Li2RbPSe4 (I-42m)

This crystal was built from Na2TlPS4 (I-42m) by replacing Tl by Rb, then replacing Na by Li, then replacing S by Se.

r2SCAN: meta-GGA DFT (our DFT code), gave the structure
HSE06: hybrid DFT (VASP), at the r2SCAN geometry
PBEsol: plane-wave DFT (our DFT code), relaxed for itself
PET-OMat-S: machine-learned potential, relaxed for itself

Computing times, on virtual CPUs of a shared AMD EPYC server
Method | k-points | One run
r2SCAN (our DFT code) | 5×5×5 | 62 s on 1 CPU
PBEsol (our DFT code) | 5×5×5 | 33 s on 1 CPU
r2SCAN+D4 (our DFT code) | 5×5×5 | 30 s on 1 CPU
TASK (VASP) | 5×5×5 | not given
TPSSh (VASP) | 3×3×3 | not given
HSE06 (VASP) | 3×3×3 | not given
PET-OMat-S | n/a | under 1 s on 1 CPU
One run is the wall time to compute the 8-atom cell from scratch, at fixed geometry with those k-points, plus any analysis of its bands, orbitals and charges, which differs between methods.

The formation energy's elemental references include orthorhombic P.

Property | r2SCAN | HSE06 | PBEsol | PET-OMat-S
Band gap (eV) | 1.91 | 2.54 | 1.37 | n/a
Formation energy (eV/atom) | −0.964 | n/a | −0.808 | −0.819
Volume per atom (Å³) | 26.04 | n/a | 25.13 | 26.70
Mean static permittivity | 7.4 | n/a | 8.0 | n/a
Bulk modulus (GPa) | n/a | n/a | 26 | 23
Harmonic-mean electron mass (m_e) | 0.589 | n/a | 0.539 | n/a
Harmonic-mean hole mass (m_e) | 2.14 | n/a | 1.81 | n/a

In r2SCAN the valence edge is mainly Se p; the conduction edge is mainly Se p and P s. r2SCAN+D4 in our DFT code disagrees on the harmonic-mean hole mass, giving 3.63 m_e.

At 0 K, r2SCAN finds no imaginary vibration at the zone centre.

{"space_group": "I-42m (No. 121)", "abc_angstrom": [6.941, 6.941, 8.649], "angles": [90, 90, 90], "sites": [["Li", "4d", 0, 0.5, 0.25], ["P", "2b", 0, 0, 0.5], ["Se", "8i", 0.1847, 0.1847, 0.353], ["Rb", "2a", 0, 0, 0]]}

Rb has 8 Se at 3.35 to 3.55 Å; Li has 4 Se at 2.69 Å; P has 4 Se at 2.21 Å.